Relaxed structures: WRhPtNi

One point defect at a time was put into WRhPtNi: Ni vacancy; Ni-on-W antisite. The perfect cell has 32 atoms. Its lattice was held, and the atoms relaxed.

WRhPtNi (I-4m2), relaxed in PBEsol:
{"group": "I-4m2", "cell": {"a": 3.789, "c": 7.541}, "sites": [["Ni", "2b", 0, 0, 0.5], ["Pt", "2c", 0, 0.5, 0.25], ["Rh", "2d", 0, 0.5, 0.75], ["W", "2a", 0, 0, 0]]}

A neutral Ni vacancy in WRhPtNi (I-4m2), 32-atom cell, relaxed in r2SCAN:
{"group": "I-4m2", "cell": {"a": 7.616, "c": 15.112}, "sites": [["Ni", "2a", 0, 0, 0], ["Ni", "4f", 0, 0.5, 0.0001], ["Ni", "8h", 0.25, 0.25, 0.75], ["Pt", "8i", 0, 0.2479, 0.377], ["Pt", "8i", 0, 0.25, 0.8745], ["Rh", "8i", 0, 0.2485, 0.623], ["Rh", "8i", 0, 0.2507, 0.1257], ["W", "2c", 0, 0.5, 0.25], ["W", "2d", 0, 0.5, 0.75], ["W", "4e", 0, 0, 0.2517], ["W", "8g", 0.2495, 0.2495, 0]]}

A neutral Ni vacancy in WRhPtNi (I-4m2), 32-atom cell, relaxed in PBEsol:
{"group": "I-4m2", "cell": {"a": 7.579, "c": 15.081}, "sites": [["Ni", "2a", 0, 0, 0], ["Ni", "4f", 0, 0.5, 0.0001], ["Ni", "8h", 0.25, 0.25, 0.75], ["Pt", "8i", 0, 0.2479, 0.3768], ["Pt", "8i", 0, 0.25, 0.8746], ["Rh", "8i", 0, 0.2487, 0.6232], ["Rh", "8i", 0, 0.2508, 0.1255], ["W", "2c", 0, 0.5, 0.25], ["W", "2d", 0, 0.5, 0.75], ["W", "4e", 0, 0, 0.2515], ["W", "8g", 0.2496, 0.2496, 0]]}

A neutral Ni-on-W antisite in WRhPtNi (I-4m2), 32-atom cell, relaxed in r2SCAN:
{"group": "I-4m2", "cell": {"a": 7.616, "c": 15.112}, "sites": [["Ni", "2a", 0, 0, 0], ["Ni", "2c", 0, 0.5, 0.25], ["Ni", "2d", 0, 0.5, 0.75], ["Ni", "4e", 0, 0, 0.2487], ["Ni", "8g", 0.2449, 0.2449, 0.5], ["Pt", "8i", 0, 0.246, 0.1236], ["Pt", "8i", 0, 0.2495, 0.625], ["Rh", "8i", 0, 0.2482, 0.874], ["Rh", "8i", 0, 0.2507, 0.3744], ["W", "2b", 0, 0, 0.5], ["W", "4f", 0, 0.5, 0.0007], ["W", "8h", 0.2498, 0.2502, 0.75]]}

A neutral Ni-on-W antisite in WRhPtNi (I-4m2), 32-atom cell, relaxed in PBEsol:
{"group": "I-4m2", "cell": {"a": 7.579, "c": 15.081}, "sites": [["Ni", "2a", 0, 0, 0], ["Ni", "2c", 0, 0.5, 0.25], ["Ni", "2d", 0, 0.5, 0.75], ["Ni", "4e", 0, 0, 0.2487], ["Ni", "8g", 0.2457, 0.2457, 0.5], ["Pt", "8i", 0, 0.2459, 0.1237], ["Pt", "8i", 0, 0.2495, 0.6249], ["Rh", "8i", 0, 0.2482, 0.8741], ["Rh", "8i", 0, 0.2508, 0.3746], ["W", "2b", 0, 0, 0.5], ["W", "4f", 0, 0.5, 0.0006], ["W", "8h", 0.2498, 0.2502, 0.75]]}
